Relaxed structures from a DFT study of GaAs (F-43m) with Be on 3.12% of the Ga sites (6.9×10²⁰ cm⁻³); periodic array of neutral dopants, at the undoped r2SCAN lattice

They can include metastable forms, forms that only their symmetry keeps from distorting, and reference structures, such as a clean host or a free molecule. Many lattices were held, and may come from another functional.

A doped cell (32 As, 1 Be and 31 Ga atoms), relaxed in r2SCAN on the undoped crystal's lattice:
64
Lattice="11.336 0 0 0 11.336 0 0 0 11.336" pbc="T T T"
Be 0 0 0
Ga 5.667 0.001 0.001
Ga 2.798 2.796 0.023
Ga 0 5.668 0.001
Ga 5.668 5.668 0
Ga 8.54 8.539 0.022
As 1.327 1.327 1.327
As 10.009 10.009 1.326
As 7.095 1.415 1.415
As 4.24 4.241 1.411
As 9.921 4.241 1.415
As 1.416 7.095 1.415
As 7.095 7.095 1.411
As 4.242 9.92 1.415
Ga 2.797 0.022 2.797
Ga 0.027 2.798 2.798
Ga 5.667 2.829 2.829
Ga 2.829 5.669 2.829
Ga 8.507 5.668 2.829
Ga 5.667 8.507 2.83
Ga 11.313 8.54 2.796
Ga 8.538 11.309 2.798
As 4.24 1.411 4.241
As 9.921 1.415 4.241
As 1.412 4.242 4.242
As 7.087 4.249 4.25
As 4.249 7.086 4.249
As 9.925 7.096 4.24
As 1.415 9.921 4.243
As 7.094 9.923 4.242
Ga -0.001 0.001 5.668
Ga 5.668 0 5.669
Ga 2.83 2.83 5.669
Ga 8.508 2.829 5.669
Ga -0.001 5.669 5.668
Ga 5.668 5.668 5.668
Ga 2.83 8.507 5.668
Ga 8.507 8.507 5.669
As 1.417 1.415 7.094
As 7.095 1.412 7.096
As 9.925 4.241 7.096
As 4.248 4.251 7.087
As 1.411 7.096 7.095
As 7.085 7.088 7.087
As 4.24 9.924 7.096
As 9.921 9.92 7.094
Ga 8.54 0.022 8.539
Ga 5.667 2.831 8.506
Ga 11.313 2.795 8.538
Ga 2.827 5.669 8.508
Ga 8.506 5.669 8.507
Ga 0.025 8.538 8.54
Ga 5.668 8.509 8.508
Ga 2.797 11.311 8.54
As 4.243 1.415 9.92
As 1.415 4.241 9.921
As 7.095 4.241 9.924
As 4.241 7.095 9.924
As 9.921 7.093 9.92
As 7.094 9.922 9.922
As 10.009 1.327 10.008
As 1.326 10.009 10.009
Ga 8.539 2.798 11.31
Ga 2.797 8.539 11.31
